Relaxed structures: HfGeO4

Films of HfGeO4 with (100) faces were cut to different thicknesses. Each has the bulk's composition, and bare surfaces. Indices refer to the conventional cell of the ordered crystal (P4/nbm). The in-plane lattice was held at the bulk's, and all atoms relaxed.

HfGeO4 (P4/nbm), relaxed in HSE06:
{"group": "P4/nbm", "origin": 2, "cell": {"a": 5.101, "c": 4.686}, "sites": [["Ge", "2d", 0.25, 0.75, 0.5], ["Hf", "2a", 0.25, 0.25, 0], ["O", "8m", 0.0665, 0.5665, 0.2465]]}

HfGeO4 (P4/nbm), relaxed in r2SCAN+D3(BJ)-ATM:
{"group": "P4/nbm", "origin": 2, "cell": {"a": 5.097, "c": 4.683}, "sites": [["Ge", "2d", 0.25, 0.75, 0.5], ["Hf", "2a", 0.25, 0.25, 0], ["O", "8m", 0.0661, 0.5661, 0.2463]]}

The (100) surface of HfGeO4 (P4/nbm), 5.1 Å film, relaxed in HSE06:
12
Lattice="5.1015 0 0 0 4.6858 0 0 0 17.4377" pbc="T T F"
O 0.04 1.34 6.57
O 2.511 3.346 6.57
Ge 3.826 2.343 7.215
Hf 1.275 0 7.559
O 2.931 1.1 8.142
O 4.721 3.586 8.142
O 0.38 1.1 9.296
O 2.17 3.586 9.296
Hf 3.826 0 9.878
Ge 1.275 2.343 10.223
O 2.59 1.34 10.868
O 5.062 3.346 10.868

The (100) surface of HfGeO4 (P4/nbm), 5.1 Å film, relaxed in PBEsol:
12
Lattice="5.0936 0 0 0 4.6924 0 0 0 17.4377" pbc="T T F"
O 0.05 1.336 6.567
O 2.497 3.357 6.567
Ge 3.82 2.346 7.22
Hf 1.273 0 7.559
O 2.921 1.098 8.154
O 4.719 3.595 8.154
O 0.374 1.098 9.284
O 2.172 3.595 9.284
Hf 3.82 0 9.879
Ge 1.273 2.346 10.218
O 2.597 1.336 10.871
O 5.044 3.357 10.871

The (100) surface of HfGeO4 (P4/nbm), 5.1 Å film, relaxed in r2SCAN:
12
Lattice="5.1056 0 0 0 4.6882 0 0 0 17.4377" pbc="T T F"
O 0.044 1.339 6.569
O 2.509 3.35 6.569
Ge 3.829 2.344 7.214
Hf 1.276 0 7.558
O 2.933 1.102 8.143
O 4.726 3.587 8.143
O 0.38 1.102 9.294
O 2.173 3.587 9.294
Hf 3.829 0 9.879
Ge 1.276 2.344 10.224
O 2.596 1.339 10.869
O 5.062 3.35 10.869

The (100) surface of HfGeO4 (P4/nbm), 5.1 Å film, relaxed in r2SCAN+D3(BJ)-ATM:
12
Lattice="5.0973 0 0 0 4.6831 0 0 0 17.4377" pbc="T T F"
O 0.044 1.337 6.568
O 2.505 3.346 6.568
Ge 3.823 2.342 7.215
Hf 1.274 0 7.557
O 2.928 1.101 8.145
O 4.718 3.582 8.145
O 0.379 1.101 9.292
O 2.17 3.582 9.292
Hf 3.823 0 9.88
Ge 1.274 2.342 10.222
O 2.592 1.337 10.87
O 5.053 3.346 10.87

The (100) surface of HfGeO4 (P4/nbm), 7.6 Å film, relaxed in HSE06:
18
Lattice="5.1015 0 0 0 4.6858 0 0 0 19.9845" pbc="T T F"
O 0.006 1.33 6.519
O 2.545 3.356 6.519
Ge 3.826 2.343 7.231
Hf 1.275 0 7.486
O 2.89 1.121 8.173
O 4.762 3.565 8.173
O 0.288 1.149 9.151
O 2.263 3.537 9.151
Hf 3.826 0 9.992
Ge 1.275 2.343 9.992
O 2.263 1.149 10.833
O 0.288 3.537 10.833
O 4.762 1.121 11.812
O 2.89 3.565 11.812
Hf 1.275 0 12.498
Ge 3.826 2.343 12.753
O 2.545 1.33 13.465
O 0.006 3.356 13.465

The (100) surface of HfGeO4 (P4/nbm), 7.6 Å film, relaxed in PBEsol:
18
Lattice="5.0936 0 0 0 4.6924 0 0 0 19.9845" pbc="T T F"
O 0.013 1.325 6.519
O 2.533 3.367 6.519
Ge 3.82 2.346 7.242
Hf 1.273 0 7.49
O 2.878 1.118 8.194
O 4.762 3.575 8.194
O 0.281 1.144 9.142
O 2.266 3.548 9.142
Hf 3.82 0 9.992
Ge 1.273 2.346 9.992
O 2.266 1.144 10.842
O 0.281 3.548 10.842
O 4.762 1.118 11.791
O 2.878 3.575 11.791
Hf 1.273 0 12.494
Ge 3.82 2.346 12.742
O 2.533 1.325 13.466
O 0.013 3.367 13.466

The (100) surface of HfGeO4 (P4/nbm), 7.6 Å film, relaxed in r2SCAN:
18
Lattice="5.1056 0 0 0 4.6882 0 0 0 19.9845" pbc="T T F"
O 0.01 1.33 6.516
O 2.543 3.359 6.516
Ge 3.829 2.344 7.229
Hf 1.276 0 7.483
O 2.892 1.12 8.172
O 4.766 3.568 8.172
O 0.286 1.149 9.15
O 2.267 3.539 9.15
Hf 3.829 0 9.992
Ge 1.276 2.344 9.992
O 2.267 1.149 10.834
O 0.286 3.539 10.834
O 4.766 1.12 11.812
O 2.892 3.568 11.812
Hf 1.276 0 12.501
Ge 3.829 2.344 12.756
O 2.543 1.33 13.469
O 0.01 3.359 13.469

The (100) surface of HfGeO4 (P4/nbm), 7.6 Å film, relaxed in r2SCAN+D3(BJ)-ATM:
18
Lattice="5.0973 0 0 0 4.6831 0 0 0 19.9845" pbc="T T F"
O 0.01 1.328 6.518
O 2.539 3.355 6.518
Ge 3.823 2.342 7.233
Hf 1.274 0 7.485
O 2.887 1.119 8.177
O 4.759 3.564 8.177
O 0.285 1.148 9.15
O 2.264 3.535 9.15
Hf 3.823 0 9.992
Ge 1.274 2.342 9.992
O 2.264 1.148 10.835
O 0.285 3.535 10.835
O 4.759 1.119 11.807
O 2.887 3.564 11.807
Hf 1.274 0 12.499
Ge 3.823 2.342 12.751
O 2.539 1.328 13.467
O 0.01 3.355 13.467

The (100) surface of HfGeO4 (P4/nbm), 10.2 Å film, relaxed in HSE06:
24
Lattice="5.1015 0 0 0 4.6858 0 0 0 22.5313" pbc="T T F"
O 0.006 1.334 6.499
O 2.545 3.352 6.499
Ge 3.826 2.343 7.207
Hf 1.275 0 7.477
O 2.909 1.114 8.162
O 4.743 3.572 8.162
O 0.33 1.146 9.123
O 2.221 3.539 9.123
Hf 3.826 0 9.93
Ge 1.275 2.343 10.027
O 2.298 1.161 10.866
O 0.252 3.525 10.866
O 4.849 1.161 11.666
O 2.803 3.525 11.666
Ge 3.826 2.343 12.504
Hf 1.275 0 12.601
O 2.88 1.146 13.408
O 4.772 3.539 13.408
O 0.359 1.114 14.369
O 2.192 3.572 14.369
Hf 3.826 0 15.054
Ge 1.275 2.343 15.325
O 2.557 1.334 16.032
O 5.095 3.352 16.032

The (100) surface of HfGeO4 (P4/nbm), 10.2 Å film, relaxed in PBEsol:
24
Lattice="5.0936 0 0 0 4.6924 0 0 0 22.5313" pbc="T T F"
O 0.013 1.328 6.501
O 2.534 3.364 6.501
Ge 3.82 2.346 7.22
Hf 1.273 0 7.483
O 2.897 1.112 8.185
O 4.743 3.581 8.185
O 0.324 1.141 9.118
O 2.223 3.551 9.118
Hf 3.82 0 9.935
Ge 1.273 2.346 10.034
O 2.304 1.157 10.882
O 0.243 3.536 10.882
O 4.851 1.157 11.649
O 2.79 3.536 11.649
Ge 3.82 2.346 12.497
Hf 1.273 0 12.597
O 2.871 1.141 13.413
O 4.769 3.551 13.413
O 0.35 1.112 14.346
O 2.197 3.581 14.346
Hf 3.82 0 15.048
Ge 1.273 2.346 15.311
O 2.56 1.328 16.03
O 5.081 3.364 16.03

The (100) surface of HfGeO4 (P4/nbm), 10.2 Å film, relaxed in r2SCAN:
24
Lattice="5.1056 0 0 0 4.6882 0 0 0 22.5313" pbc="T T F"
O 0.01 1.333 6.493
O 2.543 3.355 6.493
Ge 3.829 2.344 7.202
Hf 1.276 0 7.471
O 2.911 1.114 8.159
O 4.748 3.574 8.159
O 0.327 1.146 9.119
O 2.226 3.542 9.119
Hf 3.829 0 9.928
Ge 1.276 2.344 10.025
O 2.303 1.16 10.864
O 0.25 3.528 10.864
O 4.856 1.16 11.667
O 2.803 3.528 11.667
Ge 3.829 2.344 12.506
Hf 1.276 0 12.603
O 2.88 1.146 13.412
O 4.778 3.542 13.412
O 0.358 1.114 14.372
O 2.195 3.574 14.372
Hf 3.829 0 15.06
Ge 1.276 2.344 15.329
O 2.562 1.333 16.038
O 5.096 3.355 16.038

The (100) surface of HfGeO4 (P4/nbm), 10.2 Å film, relaxed in r2SCAN+D3(BJ)-ATM:
24
Lattice="5.0973 0 0 0 4.6831 0 0 0 22.5313" pbc="T T F"
O 0.01 1.332 6.498
O 2.539 3.351 6.498
Ge 3.823 2.342 7.21
Hf 1.274 0 7.477
O 2.906 1.113 8.167
O 4.74 3.57 8.167
O 0.327 1.146 9.122
O 2.222 3.537 9.122
Hf 3.823 0 9.932
Ge 1.274 2.342 10.028
O 2.299 1.159 10.867
O 0.25 3.525 10.867
O 4.847 1.159 11.664
O 2.799 3.525 11.664
Ge 3.823 2.342 12.504
Hf 1.274 0 12.599
O 2.875 1.146 13.409
O 4.771 3.537 13.409
O 0.357 1.113 14.364
O 2.192 3.57 14.364
Hf 3.823 0 15.055
Ge 1.274 2.342 15.322
O 2.558 1.332 16.033
O 5.088 3.351 16.033

The (100) surface of HfGeO4 (P4/nbm), 12.7 Å film, relaxed in HSE06:
30
Lattice="5.1015 0 0 0 4.6858 0 0 0 25.0781" pbc="T T F"
O 0.002 1.333 6.496
O 2.549 3.352 6.496
Ge 3.826 2.343 7.209
Hf 1.275 0 7.473
O 2.907 1.117 8.168
O 4.746 3.569 8.168
O 0.33 1.146 9.111
O 2.221 3.54 9.111
Hf 3.826 0 9.938
Ge 1.275 2.343 10.007
O 2.263 1.152 10.874
O 0.287 3.534 10.874
O 4.796 1.159 11.629
O 2.856 3.527 11.629
Hf 1.275 0 12.539
Ge 3.826 2.343 12.539
O 2.856 1.159 13.449
O 4.796 3.527 13.449
O 0.287 1.152 14.204
O 2.263 3.534 14.204
Hf 3.826 0 15.141
Ge 1.275 2.343 15.071
O 2.221 1.146 15.968
O 0.33 3.54 15.968
O 4.746 1.117 16.91
O 2.907 3.569 16.91
Hf 1.275 0 17.605
Ge 3.826 2.343 17.869
O 2.549 1.333 18.582
O 0.002 3.352 18.582

The (100) surface of HfGeO4 (P4/nbm), 12.7 Å film, relaxed in PBEsol:
30
Lattice="5.0936 0 0 0 4.6924 0 0 0 25.0781" pbc="T T F"
O 0.009 1.327 6.499
O 2.538 3.365 6.499
Ge 3.82 2.346 7.225
Hf 1.273 0 7.48
O 2.894 1.115 8.193
O 4.747 3.578 8.193
O 0.324 1.14 9.108
O 2.223 3.552 9.108
Hf 3.82 0 9.944
Ge 1.273 2.346 10.015
O 2.27 1.148 10.891
O 0.276 3.544 10.891
O 4.798 1.154 11.618
O 2.843 3.538 11.618
Hf 1.273 0 12.539
Ge 3.82 2.346 12.539
O 2.843 1.154 13.46
O 4.798 3.538 13.46
O 0.276 1.148 14.187
O 2.27 3.544 14.187
Hf 3.82 0 15.134
Ge 1.273 2.346 15.063
O 2.223 1.14 15.97
O 0.324 3.552 15.97
O 4.747 1.115 16.885
O 2.894 3.578 16.885
Hf 1.273 0 17.598
Ge 3.82 2.346 17.853
O 2.538 1.327 18.579
O 0.009 3.365 18.579

The (100) surface of HfGeO4 (P4/nbm), 12.7 Å film, relaxed in r2SCAN:
30
Lattice="5.1056 0 0 0 4.6882 0 0 0 25.0781" pbc="T T F"
O 0.006 1.332 6.488
O 2.547 3.356 6.488
Ge 3.829 2.344 7.203
Hf 1.276 0 7.465
O 2.908 1.117 8.164
O 4.75 3.571 8.164
O 0.327 1.146 9.105
O 2.226 3.542 9.105
Hf 3.829 0 9.934
Ge 1.276 2.344 10.003
O 2.268 1.151 10.87
O 0.285 3.537 10.87
O 4.803 1.158 11.628
O 2.856 3.531 11.628
Hf 1.276 0 12.539
Ge 3.829 2.344 12.539
O 2.856 1.158 13.45
O 4.803 3.531 13.45
O 0.285 1.151 14.208
O 2.268 3.537 14.208
Hf 3.829 0 15.144
Ge 1.276 2.344 15.076
O 2.226 1.146 15.973
O 0.327 3.542 15.973
O 4.75 1.117 16.914
O 2.908 3.571 16.914
Hf 1.276 0 17.613
Ge 3.829 2.344 17.875
O 2.547 1.332 18.59
O 0.006 3.356 18.59

The (100) surface of HfGeO4 (P4/nbm), 12.7 Å film, relaxed in r2SCAN+D3(BJ)-ATM:
30
Lattice="5.0973 0 0 0 4.6831 0 0 0 25.0781" pbc="T T F"
O 0.005 1.331 6.495
O 2.543 3.352 6.495
Ge 3.823 2.342 7.213
Hf 1.274 0 7.473
O 2.903 1.116 8.174
O 4.743 3.567 8.174
O 0.327 1.145 9.11
O 2.222 3.538 9.11
Hf 3.823 0 9.94
Ge 1.274 2.342 10.008
O 2.264 1.15 10.876
O 0.284 3.533 10.876
O 4.795 1.156 11.628
O 2.851 3.527 11.628
Hf 1.274 0 12.539
Ge 3.823 2.342 12.539
O 2.851 1.156 13.45
O 4.795 3.527 13.45
O 0.284 1.15 14.202
O 2.264 3.533 14.202
Hf 3.823 0 15.138
Ge 1.274 2.342 15.07
O 2.222 1.145 15.968
O 0.327 3.538 15.968
O 4.743 1.116 16.904
O 2.903 3.567 16.904
Hf 1.274 0 17.605
Ge 3.823 2.342 17.865
O 2.543 1.331 18.583
O 0.005 3.352 18.583
